Relaxed structures: Ga7P3As2Sb2

In Ga7P3As2Sb2, every As atom was replaced by N or Bi. Each began in the structure of Ga7P3As2Sb2, and the atoms and the lattice relaxed within its symmetry.

Ga7P3As2Sb2 (R3m), relaxed in r2SCAN0+SOC:
{"group": "R3m", "cell": {"a": 4.015, "c": 69.069}, "sites": [["As", "3a", 0, 0, 0.0342], ["As", "3a", 0, 0, 0.3206], ["Ga", "3a", 0, 0, 0.1435], ["Ga", "3a", 0, 0, 0.2852], ["Ga", "3a", 0, 0, 0.4239], ["Ga", "3a", 0, 0, 0.5738], ["Ga", "3a", 0, 0, 0.7126], ["Ga", "3a", 0, 0, 0.8627], ["Ga", "3a", 0, 0, 0.9989], ["P", "3a", 0, 0, 0.608], ["P", "3a", 0, 0, 0.7467], ["P", "3a", 0, 0, 0.8967], ["Sb", "3a", 0, 0, 0.1812], ["Sb", "3a", 0, 0, 0.462]]}

Ga7P3N2Sb2 (R3m), relaxed in PBEsol:
{"group": "R3m", "cell": {"a": 3.795, "c": 66.039}, "sites": [["Ga", "3a", 0, 0, 0.0008], ["Ga", "3a", 0, 0, 0.1333], ["Ga", "3a", 0, 0, 0.2981], ["Ga", "3a", 0, 0, 0.4191], ["Ga", "3a", 0, 0, 0.5835], ["Ga", "3a", 0, 0, 0.7044], ["Ga", "3a", 0, 0, 0.8579], ["N", "3a", 0, 0, 0.6751], ["N", "3a", 0, 0, 0.9715], ["P", "3a", 0, 0, 0.0984], ["P", "3a", 0, 0, 0.2619], ["P", "3a", 0, 0, 0.3839], ["Sb", "3a", 0, 0, 0.5432], ["Sb", "3a", 0, 0, 0.8188]]}

Ga7P3Bi2Sb2 (R3m), relaxed in PBEsol:
{"group": "R3m", "cell": {"a": 4.158, "c": 71.781}, "sites": [["Bi", "3a", 0, 0, 0.0368], ["Bi", "3a", 0, 0, 0.3171], ["Ga", "3a", 0, 0, 0.1447], ["Ga", "3a", 0, 0, 0.2788], ["Ga", "3a", 0, 0, 0.4277], ["Ga", "3a", 0, 0, 0.57], ["Ga", "3a", 0, 0, 0.7191], ["Ga", "3a", 0, 0, 0.8614], ["Ga", "3a", 0, 0, 0.9992], ["P", "3a", 0, 0, 0.6032], ["P", "3a", 0, 0, 0.7518], ["P", "3a", 0, 0, 0.8942], ["Sb", "3a", 0, 0, 0.1813], ["Sb", "3a", 0, 0, 0.4646]]}

Ga7P3Bi2Sb2 (R3m), relaxed in r2SCAN0+SOC:
{"group": "R3m", "cell": {"a": 4.145, "c": 71.585}, "sites": [["Bi", "3a", 0, 0, 0.0367], ["Bi", "3a", 0, 0, 0.3176], ["Ga", "3a", 0, 0, 0.1446], ["Ga", "3a", 0, 0, 0.2796], ["Ga", "3a", 0, 0, 0.4278], ["Ga", "3a", 0, 0, 0.5705], ["Ga", "3a", 0, 0, 0.7183], ["Ga", "3a", 0, 0, 0.8613], ["Ga", "3a", 0, 0, 0.9991], ["P", "3a", 0, 0, 0.6035], ["P", "3a", 0, 0, 0.7512], ["P", "3a", 0, 0, 0.8941], ["Sb", "3a", 0, 0, 0.1812], ["Sb", "3a", 0, 0, 0.4646]]}
